Relaxed structures: TaW3

The outermost plane of Ta on both faces of a (010) film of TaW3 was replaced by Ti, Nb or Mo. The film has 16 atoms in its cell. They relaxed, at the in-plane lattice that an earlier step gave it.

A (010) film of TaW3, about 9 Å thick ({110} on the underlying cubic axes), relaxed in PBEsol:
16
Lattice="9.002 0 0 0 3.1786 0 0 0 19.7428" pbc="T T F"
Ta 4.501 1.589 6.488
W 2.193 0 6.611
W 6.809 0 6.611
W 0 1.589 6.561
W 4.501 0 8.715
W 2.271 1.589 8.741
W 6.731 1.589 8.741
Ta 0 0 8.778
W 2.23 0 11.002
W 6.772 0 11.002
W 0 1.589 11.027
Ta 4.501 1.589 10.965
W 2.308 1.589 13.132
W 6.694 1.589 13.132
W 4.501 0 13.182
Ta 0 0 13.255

A (010) film of TaW3, about 9 Å thick ({110} on the underlying cubic axes), with Ti for the outermost Ta, relaxed in PBEsol:
16
Lattice="9.002 0 0 0 3.1786 0 0 0 19.7674" pbc="T T F"
Ti 4.501 1.589 6.533
W 2.168 0 6.635
W 6.834 0 6.635
W 0 1.589 6.596
W 4.501 0 8.711
W 2.278 1.589 8.75
W 6.725 1.589 8.75
Ta 0 0 8.812
W 2.223 0 11.017
W 6.779 0 11.017
Ta 4.501 1.589 10.955
W 0 1.589 11.056
W 2.333 1.589 13.133
W 6.669 1.589 13.133
Ti 0 0 13.234
W 4.501 0 13.172

A (010) film of TaW3, about 9 Å thick ({110} on the underlying cubic axes), with Nb for the outermost Ta, relaxed in PBEsol:
16
Lattice="9.002 0 0 0 3.1786 0 0 0 19.7674" pbc="T T F"
Nb 4.501 1.589 6.48
W 2.191 0 6.632
W 6.811 0 6.632
W 0 1.589 6.579
W 4.501 0 8.715
Ta 0 0 8.798
W 2.272 1.589 8.756
W 6.73 1.589 8.756
W 2.229 0 11.011
W 6.773 0 11.011
Ta 4.501 1.589 10.97
W 0 1.589 11.052
W 2.31 1.589 13.135
W 6.692 1.589 13.135
W 4.501 0 13.189
Nb 0 0 13.287

A (010) film of TaW3, about 9 Å thick ({110} on the underlying cubic axes), with Mo for the outermost Ta, relaxed in PBEsol:
16
Lattice="9.002 0 0 0 3.1786 0 0 0 19.7674" pbc="T T F"
W 2.229 0 6.621
W 6.773 0 6.621
W 0 1.589 6.57
Mo 4.501 1.589 6.609
W 4.501 0 8.713
Ta 0 0 8.773
W 2.262 1.589 8.763
W 6.74 1.589 8.763
W 2.239 0 11.004
W 6.763 0 11.004
Ta 4.501 1.589 10.995
W 0 1.589 11.054
W 2.272 1.589 13.147
W 6.73 1.589 13.147
Mo 0 0 13.158
W 4.501 0 13.197
